Ni3Sn2 (R-3m)

The starting structure is a guess, made by putting other elements into another crystal's structure, and relaxing or resizing it with learned potentials.

Structure relaxed by r2SCAN in our DFT code. Also run on that structure: the hybrid HSE06 (our DFT code). Relaxed separately: PBEsol (our DFT code) and the machine-learned potential SevenNet-l3i5.

Computing times, on virtual CPUs of a shared AMD EPYC server
Method | k-points | One run
r2SCAN (our DFT code) | 7×7×7 | 73 s on 1 CPU
r2SCAN (VASP) | 7×7×7 | not given
PBEsol (our DFT code) | 7×7×7 | 48 s on 1 CPU
r2SCAN+rVV10 (our DFT code) | 7×7×7 | 45 s on 1 CPU
HSE06 (our DFT code) | 7×7×7 | 57 s on 12 CPUs
HISS (our DFT code) | 7×7×7 | 2.2 min on 12 CPUs
SevenNet-l3i5 | n/a | under 1 s on 1 CPU
One run is the wall time to compute the 10-atom cell from scratch, at fixed geometry with those k-points, plus any analysis of its bands, orbitals and charges, which differs between methods.

The properties listed below are for a state with no moment on Ni. HSE06 tends to make a metal's bands too wide and its moments too large, so a GGA is often nearer to measurement. The density of states is a broadened average over interpolated bands, and can be 20% or more from the value at the Fermi level itself.

The crystal is trigonal (R-3m). Its primitive cell in extended XYZ format, in Å:
10
Lattice="2.6094 4.5196 0 -2.6094 4.5196 0 0 -3.0131 6.5197" pbc="T T T"
Ni 1.258 2.286 2.116
Ni -1.258 3.74 4.404
Ni 0 4.466 2.116
Ni 0 1.56 4.404
Ni -1.258 2.286 2.116
Ni 1.258 3.74 4.404
Sn 0 0 2.29
Sn 0 6.026 4.23
Sn 0 0 6.454
Sn 0 6.026 0.065

At 0 K, PBEsol finds no imaginary vibration at the zone centre.

Formation energy (eV/atom): r2SCAN gives −0.186, PBEsol gives −0.280, SevenNet-l3i5 gives −0.264
Volume per atom (Å³): r2SCAN gives 15.38, PBEsol gives 15.14, SevenNet-l3i5 gives 15.65
Bulk modulus (GPa): PBEsol gives 133, SevenNet-l3i5 gives 117
Density of states at E_F (states/eV per atom): r2SCAN gives 0.56, HSE06 gives 0.40, PBEsol gives 0.58
Shear modulus (GPa): PBEsol gives 59, SevenNet-l3i5 gives 38
Debye temperature from elasticity (K): PBEsol gives 344, SevenNet-l3i5 gives 280

It has no band gap in r2SCAN, and the states at the Fermi level are mainly Ni d. It has none in HSE06 or HISS either.

A sample of this composition has been made, with a cell that fits Pnma (Azib et al., 2020).